Computed properties of TiHf2NbSe8 (Cmm2)

This crystal was built from VHf2NbO8 (Cmm2; itself made from NbO2 by substitution) by replacing V by Ti, then replacing O by Se.

How was it computed?
The geometry is from r2SCAN (VASP, 520 eV cutoff) under symmetry constraints. Values from PBEsol (VASP) and the machine-learned potential MACE-MPA-0 follow a separate relaxation.

Computing times, on virtual CPUs of a shared Intel Xeon server
Method | k-points | One run
r2SCAN (VASP) | 6×6×4 | not given
r2SCAN (GPAW) | 6×6×4 | 9 min on 8 CPUs
PBEsol (VASP) | 6×6×4 | not given
rSCAN (VASP) | 6×6×4 | not given
MACE-MPA-0 | n/a | under 1 s on 1 CPU
One run is the wall time to compute the 12-atom cell from scratch, at fixed geometry with those k-points, plus any analysis of its bands, orbitals and charges, which differs between methods.

The density of states is a broadened average over interpolated bands, and can be 20% or more from the value at the Fermi level itself.

Where are the atoms?
The crystal is orthorhombic (Cmm2). Its primitive cell in fractional coordinates:
a, b, c = 6.326, 6.326, 7.365 Å; α, β, γ = 90°, 90°, 90.46°
Se 0.3004 0.6996 0.9931
Se 0.8017 0.8017 0.2592
Se 0.6996 0.3004 0.9931
Se 0.1983 0.1983 0.2592
Se 0.2971 0.7029 0.5065
Se 0.8003 0.8003 0.7416
Se 0.7029 0.2971 0.5065
Se 0.1997 0.1997 0.7416
Ti 0 0 0.5036
Nb 0.5 0.5 0.7426
Hf 0.5 0.5 0.2528
Hf 0 0 0.0003

What does the calculation predict?
Formation energy (eV/atom): r2SCAN gives −1.171, PBEsol gives −0.982, MACE-MPA-0 gives −0.977
Volume per atom (Å³): r2SCAN gives 24.57, PBEsol gives 23.83, MACE-MPA-0 gives 25.19
Density of states within 0.4 eV of E_F (states/eV per atom): r2SCAN gives 0.46, PBEsol gives 0.44

It has no band gap in r2SCAN, and the states at the Fermi level are mainly Nb d and Ti d.

What is known of its stability?
At 0 K, MACE-MPA-0 finds it unstable, with imaginary vibration in a supercell of 48 atoms (down to 32i cm⁻¹).